Crystal record: Sn2Hg2SeTe3 (P3m1)

The starting structure is that of Ga2SeS (P-3m1), with S replaced by Te and half of the Se replaced by Te and Ga replaced by equal parts of Hg and Sn in one ordered arrangement.

Method
We optimised the atoms and lattice with plane-wave rev-vdW-DF2 in VASP, keeping the symmetry. We then ran MVS (VASP) on the result.

Computing times, on virtual CPUs of a shared Intel Xeon server
Method | k-points | One run
rev-vdW-DF2 (VASP) | 9×9×2 | 2.8 min on 2 CPUs
MVS (VASP) | 9×9×2 | 8.1 min on 2 CPUs
r2SCAN+rVV10 (VASP) | 9×9×2 | 2.8 min on 12 CPUs
One run is the wall time to compute the 8-atom cell from scratch, at fixed geometry with those k-points, plus any analysis of its bands, orbitals and charges, which differs between methods.

A machine-learned potential finds that this structure, once disturbed, distorts and gains at least 140 meV per atom. Spin-orbit coupling is left out of the properties listed below, though the crystal holds Hg and Te. MVS is the meta-GGA “made very simple”, a forerunner of SCAN.

Structure
data_Sn2Hg2SeTe3
_symmetry_space_group_name_H-M 'P3m1'
_symmetry_Int_Tables_number 156
_cell_length_a 4.441
_cell_length_b 4.441
_cell_length_c 17.533
_cell_angle_alpha 90
_cell_angle_beta 90
_cell_angle_gamma 120
loop_
_atom_site_label
_atom_site_fract_x
_atom_site_fract_y
_atom_site_fract_z
Se1 0.3333 0.6667 0.3793
Sn1 0.3333 0.6667 0.6422
Sn2 0.3333 0.6667 0.8523
Te1 0 0 0.9418
Te2 0.3333 0.6667 0.1145
Te3 0 0 0.5532
Hg1 0 0 0.3458
Hg2 0 0 0.1709

Sn has 3 Te at 3.00 to 3.01 Å.

Properties
Property | rev-vdW-DF2 | MVS
Band gap (eV) | 0.00 | 0.40
Formation energy (eV/atom) | −0.004 | n/a
Volume per atom (Å³) | 37.44 | n/a

It has no band gap in rev-vdW-DF2.